Relaxed structures: AgTaO3

In AgTaO3, one Ta atom in 8 was replaced by Ti or Mo. All runs used one cell of 40 atoms, in which the atoms and the lattice relaxed.

Ti substituting for Ta in AgTaO3 (R-3c), 1 in 8, spin-polarized, relaxed in PBEsol:
40
Lattice="3.1477 -5.4523 -4.5964 -3.1475 -5.452 4.5962 -6.2961 0 -4.5959" pbc="T T T"
O -1.89 -5.644 -7.963
Ta -2.342 -4.14 -6.85
O -5.514 -7.226 -5.657
O -3.502 -5.26 -5.665
O -5.507 -1.736 -5.652
Ag -5.449 -9.585 -5.643
O -2.803 -7.987 -5.638
O -0.79 -4.485 -5.638
Ag -5.501 -4.021 -5.643
Ta -3.953 -6.813 -4.529
Ta 0.802 -4.078 -4.528
O -7.073 -9.143 -3.368
O -0.358 -8.39 -3.365
O -2.361 -6.401 -3.365
O 0.363 -5.661 -3.365
O -5.071 -5.648 -3.368
Ag -2.393 -4.036 -3.44
O -4.397 -2.908 -3.366
Ag -7.017 -1.363 -3.439
O -4.368 -8.357 -3.332
O -7.104 -3.698 -3.332
O -0.327 -2.945 -3.332
Ag -7.081 -6.817 -3.244
Ta -0.786 -6.818 -2.258
Ta -5.473 -4.052 -2.254
Ta -0.837 -1.356 -2.254
Ag -3.933 -1.365 -1.23
O -1.226 -10.695 -1.069
O -5.973 -7.995 -1.056
O -1.923 -7.971 -1.06
O -6.615 -5.269 -1.055
O -1.215 -5.256 -1.061
O -3.923 -4.497 -1.068
Ag -3.998 -6.847 -1.046
O -1.911 -2.528 -1.042
Ti -7.082 -6.817 -0.059
Ta -2.352 -4.11 0.068
O -5.512 -6.447 1.23
O -2.802 -5.662 1.228
Ag -5.537 -4.148 1.156

Mo substituting for Ta in AgTaO3 (R-3c), 1 in 8, spin-polarized, relaxed in PBEsol:
{"group": "R-3", "cell": {"a": 10.935, "c": 13.779}, "sites": [["Ag", "6c", 0, 0, 0.2514], ["Ag", "18f", 0.0021, 0.5002, 0.7507], ["Mo", "3a", 0, 0, 0], ["O", "18f", 0.0017, 0.2171, 0.7484], ["O", "18f", 0.0022, 0.2849, 0.248], ["O", "18f", 0.0473, 0.1664, 0.4165], ["O", "18f", 0.0528, 0.8882, 0.9179], ["Ta", "3b", 0, 0, 0.5], ["Ta", "9d", 0, 0.5, 0.5], ["Ta", "9e", 0, 0.5, 0]]}
